Relaxed structures: VPt4Ni3

One point defect at a time was put into VPt4Ni3: O interstitial; H interstitial. The perfect cell has 32 atoms. Its lattice was held, and the atoms relaxed.

VPt4Ni3 (I4/mmm), spin-polarized, relaxed in r2SCAN (doubtful):
{"group": "I4/mmm", "cell": {"a": 3.83, "c": 14.513}, "sites": [["Ni", "2b", 0, 0, 0.5], ["Ni", "4e", 0, 0, 0.2526], ["Pt", "8g", 0, 0.5, 0.1238], ["V", "2a", 0, 0, 0]]}

VPt4Ni3 (I4/mmm), spin-polarized, relaxed in PBEsol:
{"group": "I4/mmm", "cell": {"a": 3.8, "c": 14.431}, "sites": [["Ni", "2b", 0, 0, 0.5], ["Ni", "4e", 0, 0, 0.252], ["Pt", "8g", 0, 0.5, 0.1239], ["V", "2a", 0, 0, 0]]}

A neutral O interstitial in VPt4Ni3 (I4/mmm), 32-atom cell, spin-polarized, relaxed in r2SCAN (doubtful):
33
Lattice="-7.6597 0 0 0 7.6597 0 1.9149 1.9149 -7.2563" pbc="T T T"
V 1.901 1.981 -7.238
Ni -3.748 7.646 -7.212
Pt 0.007 5.74 -5.767
Pt 0.002 1.921 -5.452
Pt -1.909 3.826 -5.497
Pt -3.831 5.74 -5.479
Pt -5.748 7.666 -5.468
Pt -3.828 1.918 -5.447
Pt -5.748 3.825 -5.413
Pt -1.908 7.662 -5.429
Ni -3.806 3.817 -3.676
Ni -0.03 3.763 -3.699
Ni -3.843 7.669 -3.675
Ni 0.015 7.733 -3.693
Ni -5.732 1.891 -3.581
Ni -1.924 1.928 -3.581
Ni -1.988 5.729 -3.564
O -0.004 5.748 -3.628
Ni -5.677 5.775 -3.557
Pt -3.833 1.913 -1.81
Pt 0.005 1.916 -1.777
Pt -5.74 3.833 -1.843
Pt -1.921 3.833 -1.788
Pt -3.836 5.742 -1.804
Pt -5.741 7.654 -1.76
Pt -1.918 7.653 -1.827
Pt 0.005 5.737 -1.49
Ni -1.901 1.833 -0.044
Ni -5.757 1.927 0
V -7.582 3.752 0
V -3.896 3.843 -0.018
Ni -2.012 5.842 0
V -3.818 7.648 0

A neutral O interstitial in VPt4Ni3 (I4/mmm), 32-atom cell, spin-polarized, relaxed in PBEsol:
33
Lattice="-7.5999 0 0 0 7.5999 0 1.9 1.9 -7.2157" pbc="T T T"
V 1.866 1.991 -7.2
Ni -3.696 7.561 -7.172
Pt 0.003 5.694 -5.734
Pt -1.901 3.793 -5.482
Pt -5.698 7.607 -5.486
Pt -3.8 1.905 -5.445
Pt 0 1.909 -5.394
Pt -5.698 3.796 -5.368
Pt -3.797 5.692 -5.399
Pt -1.9 7.605 -5.384
Ni -0.056 3.757 -3.664
Ni 0.035 7.649 -3.672
Ni -5.667 1.861 -3.583
Ni -1.93 1.922 -3.576
Ni -3.761 3.767 -3.633
O -0.003 5.703 -3.608
Ni -5.657 5.756 -3.552
Ni -3.822 7.63 -3.639
Ni -1.949 5.665 -3.543
Pt -3.805 1.9 -1.77
Pt 0.008 1.897 -1.817
Pt -5.696 3.798 -1.848
Pt -3.809 5.7 -1.822
Pt -1.905 7.6 -1.831
Pt -1.907 3.798 -1.73
Pt -5.693 7.601 -1.733
Pt 0.006 5.696 -1.482
Ni -1.861 1.796 -0.043
Ni -5.73 1.93 0
V -7.498 3.698 0
V -3.891 3.834 -0.016
Ni -2.018 5.818 0
V -3.769 7.569 0

A neutral H interstitial in VPt4Ni3 (I4/mmm), 32-atom cell, spin-polarized, relaxed in r2SCAN (doubtful):
33
Lattice="-7.6597 0 0 0 7.6597 0 1.9149 1.9149 -7.2563" pbc="T T T"
V -5.744 1.926 -7.252
Ni -3.824 7.659 -7.255
Pt -3.827 1.918 -5.463
Pt 0.003 1.918 -5.469
Pt -5.743 3.818 -5.455
Pt -1.921 3.822 -5.47
Pt -3.826 5.745 -5.472
Pt 0.007 5.739 -5.507
Pt -5.742 7.661 -5.476
Pt -1.919 7.663 -5.472
Ni -3.798 3.815 -3.67
Ni 0.013 3.768 -3.67
Ni -3.812 7.646 -3.67
Ni 0.013 7.683 -3.674
Ni -5.73 1.883 -3.586
Ni -1.901 1.897 -3.586
Ni -5.683 5.732 -3.587
Ni -1.938 5.732 -3.582
H -0.162 5.907 -3.628
Pt -3.833 1.912 -1.793
Pt 0 1.911 -1.785
Pt -5.733 3.828 -1.801
Pt -1.916 3.827 -1.78
Pt -3.833 5.742 -1.787
Pt -5.737 7.666 -1.787
Pt -1.918 7.664 -1.784
Pt 0.005 5.737 -1.75
Ni -5.752 1.922 0
Ni -1.915 1.909 -0.001
V -7.647 3.817 0
V -3.841 3.829 -0.005
Ni -1.927 5.757 0
V -3.826 7.656 0

A neutral H interstitial in VPt4Ni3 (I4/mmm), 32-atom cell, spin-polarized, relaxed in PBEsol:
33
Lattice="-7.5999 0 0 0 7.5999 0 1.9 1.9 -7.2157" pbc="T T T"
V 1.892 1.923 -7.209
Ni -3.781 7.589 -7.21
Pt 0 5.699 -5.491
Pt -3.8 1.9 -5.431
Pt -0.001 1.9 -5.421
Pt -5.696 3.794 -5.418
Pt -1.904 3.794 -5.445
Pt -3.799 5.699 -5.419
Pt -5.696 7.605 -5.444
Pt -1.904 7.605 -5.425
Ni -5.694 1.89 -3.582
Ni -1.906 1.906 -3.581
Ni -3.79 3.794 -3.634
Ni -0.01 3.785 -3.636
Ni -5.685 5.709 -3.58
Ni -1.915 5.694 -3.578
H -0.004 5.704 -3.608
Ni -3.806 7.605 -3.635
Ni 0.006 7.615 -3.637
Pt -3.8 1.9 -1.785
Pt 0.001 1.899 -1.797
Pt -5.694 3.796 -1.797
Pt -1.905 3.796 -1.772
Pt -3.8 5.7 -1.795
Pt -5.694 7.604 -1.771
Pt -1.905 7.604 -1.791
Pt 0.001 5.7 -1.724
Ni -5.71 1.91 0
Ni -1.889 1.881 -0.006
V -7.576 3.776 0
V -3.823 3.808 -0.007
Ni -1.92 5.72 0
V -3.792 7.591 0
